Relaxed structures: AuCu2

Films of AuCu2 with (11-20) faces were cut to different thicknesses. Each has the bulk's composition, and bare surfaces. Indices refer to the conventional cell of the ordered crystal (P-3m1). On the cubic axes of the simpler crystal in which Cu and Au aren't told apart, (11-20) is of the type {110}. The in-plane lattice was held at the bulk's, and all atoms relaxed.

The (11-20) surface of AuCu2 (P-3m1), 4.2 Å film, relaxed in PBE (VASP):
9
Lattice="6.4289 0 0 0 4.8188 0 0 0 15.782" pbc="T T F"
Au 0 2.409 6.422
Cu 4.206 0.821 6.683
Cu 2.223 3.998 6.683
Au 0 0 7.891
Cu 2.166 1.637 7.891
Cu 4.263 3.182 7.891
Cu 4.206 0.821 9.099
Cu 2.223 3.998 9.099
Au 0 2.409 9.36

The (11-20) surface of AuCu2 (P-3m1), 5.6 Å film, relaxed in PBE (VASP):
12
Lattice="6.4289 0 0 0 4.8188 0 0 0 17.173" pbc="T T F"
Au 0 2.409 6.45
Cu 4.188 0.827 6.773
Cu 2.241 3.992 6.773
Au 0 0 7.743
Cu 2.18 1.637 7.872
Cu 4.249 3.181 7.872
Cu 4.249 0.772 9.301
Cu 2.18 4.047 9.301
Au 0 2.409 9.43
Cu 2.241 1.583 10.4
Cu 4.188 3.236 10.4
Au 0 0 10.723

The (11-20) surface of AuCu2 (P-3m1), 7.0 Å film, relaxed in PBE (VASP):
15
Lattice="6.4289 0 0 0 4.8188 0 0 0 18.5641" pbc="T T F"
Au 0 2.409 6.414
Cu 4.188 0.828 6.783
Cu 2.241 3.991 6.783
Au 0 0 7.768
Cu 2.186 1.628 7.921
Cu 4.243 3.191 7.921
Cu 4.192 0.798 9.282
Au 0 2.409 9.282
Cu 2.237 4.021 9.282
Cu 2.186 1.628 10.643
Cu 4.243 3.191 10.643
Au 0 0 10.796
Cu 4.188 0.828 11.781
Cu 2.241 3.991 11.781
Au 0 2.409 12.15
